Crystal record: Sr3Bi2O (Cmcm)

The starting structure is a calculated one from the Alexandria database (agm003415499).

Structure relaxed by r2SCAN in our DFT code. Relaxed separately: PBEsol (our DFT code), the machine-learned potential SevenNet-0 and r2SCAN+D3(BJ) (our DFT code).

Computing times, on virtual CPUs of a shared AMD EPYC server
Method | k-points | One run
r2SCAN (our DFT code) | 9×5×9 | 1.9 min on 2 CPUs
r2SCAN (VASP) | 9×5×9 | not given
PBEsol (our DFT code) | 9×5×9 | 2.4 min on 1 CPU
r2SCAN+D3(BJ) (our DFT code) | 9×5×9 | 1.7 min on 2 CPUs
HSE06 (our DFT code) | 9×5×9 | 72 s on 16 CPUs
HISS (our DFT code) | 9×5×9 | 71 s on 16 CPUs
SevenNet-0 | n/a | under 1 s on 1 CPU
One run is the wall time to compute the 12-atom cell from scratch, at fixed geometry with those k-points, plus any analysis of its bands, orbitals and charges, which differs between methods.

The density of states is a broadened average over interpolated bands, and can be 20% or more from the value at the Fermi level itself.

The crystal is orthorhombic (Cmcm). Its primitive cell in POSCAR format:
Sr3Bi2O
1.0
3.8728 0 0
0 0 7.4725
1.9364 -12.9043 0
O Sr Bi
2 6 4
Direct
0.6489 0.75 0.7022
0.3511 0.25 0.2978
0.205 0.75 0.59
0.795 0.25 0.41
0.4051 0.0019 0.1897
0.5949 0.9981 0.8103
0.5949 0.5019 0.8103
0.4051 0.4981 0.1897
0.0018 0.75 0.9963
0.9982 0.25 0.0037
0.8192 0.75 0.3616
0.1808 0.25 0.6384

Property | r2SCAN | PBEsol | SevenNet-0 | r2SCAN+D3(BJ)
Formation energy (eV/atom) | −1.646 | −1.503 | −1.469 | −1.679
Volume per atom (Å³) | 31.12 | 30.04 | 32.69 | 30.47
Bulk modulus (GPa) | n/a | 37 | 28 | n/a
Density of states within 0.4 eV of E_F (states/eV per atom) | 0.18 | 0.19 | n/a | 0.17
Shear modulus (GPa) | n/a | 20 | 12 | n/a
Debye temperature from elasticity (K) | n/a | 190 | 146 | n/a
Highest phonon at Γ (cm⁻¹) | n/a | 391 | 335 | n/a

It has no band gap in r2SCAN, and the states at the Fermi level are mainly Bi p. It has none in HSE06 or HISS either.

At 0 K, PBEsol finds no imaginary vibration at the zone centre, though SevenNet-0 finds a vibration that is very soft or unstable.